Relaxed structures: MoSSe

In strained MoSSe, one Se atom in 8 was replaced by P, As or Sb. All runs used one cell of 24 atoms, in which the atoms and the lattice normal to the strained plane relaxed.

P substituting for Se in MoSSe (P-6m2), under +2% of biaxial strain in the (0001) plane, 1 in 8, relaxed in rev-vdW-DF2 (VASP):
{"group": "P3m1", "cell": {"a": 6.549, "c": 12.409}, "sites": [["Mo", "1a", 0, 0, 0.0016], ["Mo", "1b", "1/3", "2/3", 0.4957], ["Mo", "3d", 0.3298, 0.1649, 0.496], ["Mo", "3d", 0.5001, 0.0002, 0.0028], ["P", "1a", 0, 0, 0.3746], ["S", "1b", "1/3", "2/3", 0.1258], ["S", "1b", "1/3", "2/3", 0.879], ["S", "3d", 0.331, 0.1655, 0.126], ["S", "3d", 0.3342, 0.1671, 0.8786], ["Se", "1a", 0, 0, 0.6344], ["Se", "3d", 0.0021, 0.501, 0.6319], ["Se", "3d", 0.5005, 0.001, 0.3611]]}

As substituting for Se in MoSSe (P-6m2), under +2% of biaxial strain in the (0001) plane, 1 in 8, relaxed in rev-vdW-DF2 (VASP):
{"group": "P3m1", "cell": {"a": 6.549, "c": 12.438}, "sites": [["As", "1a", 0, 0, 0.3623], ["Mo", "1a", 0, 0, 0.0019], ["Mo", "1b", "1/3", "2/3", 0.4965], ["Mo", "3d", 0.333, 0.1665, 0.4972], ["Mo", "3d", 0.5001, 0.0002, 0.003], ["S", "1b", "1/3", "2/3", 0.1259], ["S", "1b", "1/3", "2/3", 0.8795], ["S", "3d", 0.3314, 0.1657, 0.1259], ["S", "3d", 0.334, 0.167, 0.879], ["Se", "1a", 0, 0, 0.6324], ["Se", "3d", 0.0021, 0.501, 0.633], ["Se", "3d", 0.5003, 0.0006, 0.3624]]}

Sb substituting for Se in MoSSe (P-6m2), under +2% of biaxial strain in the (0001) plane, 1 in 8, spin-polarized, relaxed in rev-vdW-DF2 (VASP):
{"group": "P3m1", "cell": {"a": 6.549, "c": 12.76}, "sites": [["Mo", "1a", 0, 0, 0.9982], ["Mo", "1b", "1/3", "2/3", 0.5035], ["Mo", "3d", 0.0002, 0.5001, 0.9977], ["Mo", "3d", 0.3307, 0.1654, 0.5053], ["S", "1b", "1/3", "2/3", 0.1185], ["S", "1b", "1/3", "2/3", 0.8775], ["S", "3d", 0.333, 0.1665, 0.8775], ["S", "3d", 0.3343, 0.1671, 0.1181], ["Sb", "1a", 0, 0, 0.3444], ["Se", "1a", 0, 0, 0.6368], ["Se", "3d", 0.0002, 0.5001, 0.6366], ["Se", "3d", 0.0009, 0.5005, 0.3718]]}
